Relaxed structures: ZrTiSi2

A uniaxial stress strained ZrTiSi2 along [001]. Positive strain is tensile. Indices refer to the conventional cell of the ordered crystal (Pmn21). The atoms and the rest of the lattice relaxed, so that the only stress is the imposed one.

ZrTiSi2 (Pmn21), -1% uniaxial strain along [001], relaxed in PBEsol (GPAW):
{"group": "Pmn2_1", "cell": {"a": 3.708, "b": 6.714, "c": 5.089}, "sites": [["Si", "2a", 0, 0.1916, 0.8571], ["Si", "2a", 0, 0.7227, 0.6427], ["Ti", "2a", 0, 0.0731, 0.3723], ["Zr", "2a", 0, 0.5738, 0.1279]]}

ZrTiSi2 (Pmn21), -2% uniaxial strain along [001], relaxed in PBEsol (GPAW):
{"group": "Pmn2_1", "cell": {"a": 3.715, "b": 6.736, "c": 5.038}, "sites": [["Si", "2a", 0, 0.1923, 0.8562], ["Si", "2a", 0, 0.7235, 0.6436], ["Ti", "2a", 0, 0.0716, 0.3713], ["Zr", "2a", 0, 0.5721, 0.1288]]}

ZrTiSi2 (Pmn21), -3% uniaxial strain along [001], relaxed in PBEsol (GPAW):
{"group": "Pmn2_1", "cell": {"a": 3.721, "b": 6.76, "c": 4.986}, "sites": [["Si", "2a", 0, 0.1931, 0.8552], ["Si", "2a", 0, 0.7245, 0.6447], ["Ti", "2a", 0, 0.0699, 0.3703], ["Zr", "2a", 0, 0.5703, 0.1298]]}

ZrTiSi2 (Pmn21), -3% uniaxial strain along [001], other dimensions held, relaxed in PBEsol (GPAW):
{"group": "Pmn2_1", "cell": {"a": 3.702, "b": 6.696, "c": 4.986}, "sites": [["Si", "2a", 0, 0.1924, 0.8558], ["Si", "2a", 0, 0.7242, 0.6441], ["Ti", "2a", 0, 0.0711, 0.3708], ["Zr", "2a", 0, 0.5714, 0.1294]]}
